Orthorhombic SrMn3Pb6 from first principles

The starting structure is that of BaRh3Pb6 (Cmcm), with Rh replaced by Mn, and Ba replaced by Sr.

VASP relaxed the atoms and the lattice in PBE, with PBE PAW potentials (Mn_pv, Sr_sv, Pb_d), a 520 eV cutoff, Gaussian smearing of 0.1 eV and 4×4×6 k-points along the computed cell's own vectors. The spins are collinear and spin–orbit coupling is left out, so no moment has an orbital part. An atom's moment is the part within a sphere round it, so the atoms' moments needn't add up to the cell's. In a test, such moments on V to Ni lay typically 0.2 to 0.4 μB from measured ordered moments. In a test, a search of spin orders like the one below ended with antiparallel spins for three in four known antiferromagnets, and with parallel ones for seven in eight ferromagnets.

Computing times, on virtual CPUs of a shared server
Method | k-points | Work | Runs | Total CPU time
PBE (VASP) | 4×4×6 | 1 cell of 20 atoms, relaxed | 8 | 36 h
A total includes any relaxation, mostly from another method's geometry, and further runs for band edges, spin states, other properties or references, whose cells and meshes can differ.

The PBE formation energy is against the pure elements, each relaxed by the same method, and has no fitted corrections. In a test on known compounds, such values lay typically 0.05 eV per atom from measured enthalpies, and over 0.18 in one case of ten.

The crystal is orthorhombic (Cmcm). Its 20-atom cell in fractional coordinates:
a, b, c = 14.667, 14.667, 4.435 Å; α, β, γ = 90°, 90°, 145.88°
Mn 0.9528 0.4003 0.25
Mn 0.9667 0.0333 0.25
Mn 0.0472 0.5997 0.75
Mn 0.0333 0.9667 0.75
Mn 0.4003 0.9528 0.75
Mn 0.5997 0.0472 0.25
Sr 0.5895 0.4105 0.75
Sr 0.4105 0.5895 0.25
Pb 0.734 0.8234 0.75
Pb 0.8234 0.734 0.25
Pb 0.1766 0.266 0.75
Pb 0.5366 0.8727 0.75
Pb 0.1273 0.4634 0.75
Pb 0.8727 0.5366 0.25
Pb 0.266 0.1766 0.25
Pb 0.7452 0.2548 0.75
Pb 0.2548 0.7452 0.25
Pb 0.1347 0.8653 0.75
Pb 0.8653 0.1347 0.25
Pb 0.4634 0.1273 0.25

Spin moments in μB, in the same order of atoms:
PBE: 3.26 3.52 3.26 3.52 3.26 3.26 −0.03 −0.03 −0.05 −0.05 −0.05 −0.07 −0.07 −0.07 −0.05 −0.09 −0.09 −0.08 −0.08 −0.07

Net spin moment of the 20-atom cell: PBE gives 19.23 μB
Formation energy: PBE gives 0.125 eV/atom
Volume: PBE gives 26.76 Å³ per atom

In PBE the state given has parallel spins, and no gap or one of under 0.1 eV. Its spins started with sizes of 4 μB on Mn. The crystal was first relaxed from a start with parallel spins, and two other patterns of signs were then tried at that geometry. The first state is the one given. The nearest other had antiparallel spins that don't cancel, with a net moment of 5.62 μB for this cell, and lay 15 meV per atom of Mn above it. An order that wasn't tried may lie lower. The relaxation kept the symmetry of the atoms and their starting spins. Any distortions of under 0.02 Å were then averaged out.

As the formation energy is positive, the crystal is unstable against its elements in this method.